Relaxed structures: Ag5Al

One point defect at a time was put into Ag5Al: Ag vacancy (site 1 of 3); Ag vacancy (site 2 of 3). The perfect cell has 24 atoms. Its lattice was held, and the atoms relaxed.

Ag5Al (Pmmn), relaxed in r2SCAN:
{"group": "Pmmn", "origin": 2, "cell": {"a": 4.129, "b": 8.619, "c": 5.693}, "sites": [["Ag", "2a", 0.25, 0.25, 0.127], ["Ag", "4e", 0.25, 0.583, 0.6223], ["Ag", "4e", 0.25, 0.5872, 0.1276], ["Al", "2a", 0.25, 0.25, 0.6237]]}

Ag5Al (Pmmn), relaxed in PBEsol:
{"group": "Pmmn", "origin": 2, "cell": {"a": 4.063, "b": 8.571, "c": 5.643}, "sites": [["Ag", "2a", 0.25, 0.25, 0.1285], ["Ag", "4e", 0.25, 0.5831, 0.6221], ["Ag", "4e", 0.25, 0.5871, 0.1268], ["Al", "2a", 0.25, 0.25, 0.6255]]}

A neutral Ag vacancy (site 1 of 3) in Ag5Al (Pmmn), 24-atom cell, relaxed in r2SCAN:
{"group": "Amm2", "cell": {"a": 8.619, "b": 8.258, "c": 11.386}, "sites": [["Ag", "2b", 0.5, 0, 0.6883], ["Ag", "4c", 0.165, 0, 0.686], ["Ag", "4c", 0.1659, 0, 0.1862], ["Ag", "4c", 0.1673, 0, 0.4386], ["Ag", "4c", 0.1682, 0, 0.9389], ["Ag", "4d", 0, 0.2492, 0.8125], ["Ag", "8f", 0.336, 0.245, 0.0621], ["Ag", "8f", 0.3392, 0.2425, 0.3125], ["Al", "2b", 0.5, 0, 0.4417], ["Al", "2b", 0.5, 0, 0.938], ["Al", "4d", 0, 0.2486, 0.0617]]}

A neutral Ag vacancy (site 1 of 3) in Ag5Al (Pmmn), 24-atom cell, relaxed in PBEsol:
{"group": "Amm2", "cell": {"a": 8.571, "b": 8.127, "c": 11.287}, "sites": [["Ag", "2b", 0.5, 0, 0.6875], ["Ag", "4c", 0.1651, 0, 0.6861], ["Ag", "4c", 0.1654, 0, 0.1864], ["Ag", "4c", 0.1672, 0, 0.4385], ["Ag", "4c", 0.1679, 0, 0.9387], ["Ag", "4d", 0, 0.2492, 0.8129], ["Ag", "8f", 0.3361, 0.2449, 0.0622], ["Ag", "8f", 0.3392, 0.2432, 0.3123], ["Al", "2b", 0.5, 0, 0.4401], ["Al", "2b", 0.5, 0, 0.9387], ["Al", "4d", 0, 0.249, 0.0621]]}

A neutral Ag vacancy (site 2 of 3) in Ag5Al (Pmmn), 24-atom cell, relaxed in r2SCAN:
23
Lattice="-4.129 0 -5.6928 4.129 0 -5.6928 0 -8.6189 0" pbc="T T T"
Al -0.025 -8.609 -9.303
Ag -0.003 -5.728 -9.225
Ag 0.053 -2.817 -9.176
Ag 2.064 -7.272 -7.897
Ag -2.064 -7.188 -7.871
Al -2.064 -4.294 -7.8
Al 2.064 -4.297 -7.79
Ag -2.064 -1.461 -7.837
Ag 0.018 -0.043 -6.492
Ag 0.002 -5.733 -6.414
Ag 0.011 -2.907 -6.385
Ag -2.064 -7.207 -4.99
Ag 2.064 -7.229 -5.015
Ag 2.064 -1.418 -5.026
Ag -2.064 -4.291 -4.925
Ag 2.064 -4.294 -4.94
Ag -2.064 -1.364 -4.86
Al 0.025 -8.609 -3.61
Ag 0.003 -5.728 -3.532
Ag -0.053 -2.817 -3.483
Ag -0.018 -0.043 -0.799
Ag -0.002 -5.733 -0.721
Ag -0.011 -2.907 -0.692

A neutral Ag vacancy (site 2 of 3) in Ag5Al (Pmmn), 24-atom cell, relaxed in PBEsol:
23
Lattice="-4.0634 0 -5.6434 4.0634 0 -5.6434 0 -8.5713 0" pbc="T T T"
Al -0.014 -8.569 -9.209
Ag -0.005 -5.698 -9.148
Ag 0.053 -2.804 -9.106
Ag -2.032 -7.153 -7.796
Ag 2.032 -7.215 -7.819
Ag -2.032 -1.455 -7.766
Al -2.032 -4.267 -7.736
Al 2.032 -4.262 -7.727
Ag 0 -5.698 -6.359
Ag 0.023 -0.043 -6.431
Ag 0.015 -2.888 -6.334
Ag 2.032 -7.189 -4.966
Ag 2.032 -1.41 -4.971
Ag -2.032 -7.171 -4.943
Ag -2.032 -4.272 -4.885
Ag 2.032 -4.272 -4.899
Ag -2.032 -1.362 -4.845
Al 0.014 -8.569 -3.566
Ag 0.005 -5.698 -3.505
Ag -0.053 -2.804 -3.462
Ag -0.023 -0.043 -0.788
Ag 0 -5.698 -0.715
Ag -0.015 -2.888 -0.69
